ZrTaHf2N4 (R-3m)

This crystal was modelled from TiTaNb2N4 (R-3m; itself made from NbN by substitution) by replacing Ti by Zr, then replacing Nb by Hf.

Method
Structure relaxed by PBEsol in the program VASP. Relaxed separately: the machine-learned potential PET-OMAD-S.

Computing times, on virtual CPUs of a shared server
Method | k-points | One run
PBEsol (VASP) | 13×13×13 | 2.9 min on 4 CPUs
PET-OMAD-S | n/a | under 1 s on 1 CPU
One run is the wall time to compute the 8-atom cell from scratch, at fixed geometry with those k-points, plus any analysis of its bands, orbitals and charges, which differs between methods.

The density of states is a broadened average over interpolated bands, and can be 20% or more from the value at the Fermi level itself.

Structure
The crystal is trigonal (R-3m). Its primitive cell in POSCAR format:
ZrTaHf2N4
1.0
-3.166 0 0
1.583 -2.7419 0
1.583 0.914 10.3365
N Zr Hf Ta
4 1 2 1
Direct
0.7474 0.8737 0.621
0.2526 0.1263 0.379
0.7561 0.378 0.1341
0.2439 0.622 0.8659
0 0 0
0.5033 0.7516 0.2549
0.4967 0.2484 0.7451
0 0.5 0.5

Properties
Property | PBEsol | PET-OMAD-S
Formation energy (eV/atom) | −1.764 | −1.746
Volume per atom (Å³) | 11.22 | 11.23
Bulk modulus (GPa) | n/a | 258
Density of states at E_F (states/eV per atom) | 0.35 | n/a

It has no band gap in PBEsol, and the states at the Fermi level are mainly Hf d, Ta d and Zr d.

Stability
At 0 K, PET-OMAD-S finds it unstable, with imaginary vibration in a supercell of 32 atoms (down to 175i cm⁻¹).